Computed properties of TaWTi2C4 (Pmm2)

TaWTi2C4 was derived from TaWMo2C4 (Pmm2; itself made from WMoC2 by substitution) by replacing Mo by Ti.

How was it computed?
We optimised the atoms and lattice with plane-wave r2SCAN in our DFT code, keeping the symmetry. We then ran the hybrid HSE06 (our DFT code) and the hybrid HSE12s+SOC (our DFT code) on the result. For comparison we relaxed it with PBEsol (our DFT code).

Computing times, on virtual CPUs of a shared AMD EPYC server
Method | k-points | One run
r2SCAN (our DFT code) | 13×7×7 | 84 s on 1 CPU
PBEsol (our DFT code) | 13×7×7 | 52 s on 1 CPU
LAK (VASP) | 13×7×7 | not given
r2SCAN-L (VASP) | 13×7×7 | not given
HSE06 (our DFT code) | 11×6×6 | 96 s on 4 CPUs
HSE12s+SOC (our DFT code) | 11×6×6 | 5.9 min on 12 CPUs
One run is the wall time to compute the 8-atom cell from scratch, at fixed geometry with those k-points, plus any analysis of its bands, orbitals and charges, which differs between methods.

The formation energy's elemental references include diamond-cubic C. HSE06 tends to make a metal's bands too wide and its moments too large, so a GGA is often nearer to measurement. HSE12s+SOC tends to make a metal's bands too wide and its moments too large, so a GGA is often nearer to measurement. HSE12s is a refit of the screened hybrid HSE06, with more exact exchange of half the range. The density of states is a broadened average over interpolated bands, and can be 20% or more from the value at the Fermi level itself.

Where are the atoms?
Orthorhombic, Pmm2 (No. 25), with a = 2.995 Å, b = 5.581 Å, c = 5.217 Å
C 2g (0, 0.254, 0.005), 2h (1/2, 0.239, 0.492)
Ti 1c (1/2, 0, 0.847), 1d (1/2, 1/2, 0.839)
Ta 1b (0, 1/2, 0.330)
W 1a (0, 0, 0.323)

What is known of its stability?
At 0 K, PBEsol finds an imaginary vibration in a supercell of 128 atoms, which may only come from too few k-points.

What does the calculation predict?
Formation energy (eV/atom): r2SCAN gives −0.232, PBEsol gives −0.184
Volume per atom (Å³): r2SCAN gives 10.90, PBEsol gives 10.69
Bulk modulus (GPa): PBEsol gives 274
Density of states at E_F (states/eV per atom): r2SCAN gives 0.66, HSE06 gives 0.45, PBEsol gives 0.81, HSE12s+SOC gives 0.47
Shear modulus (GPa): PBEsol gives 101
Debye temperature from elasticity (K): PBEsol gives 485
Highest phonon at Γ (cm⁻¹): PBEsol gives 701

It has no band gap in r2SCAN. It has none in HSE06 or HSE12s+SOC either.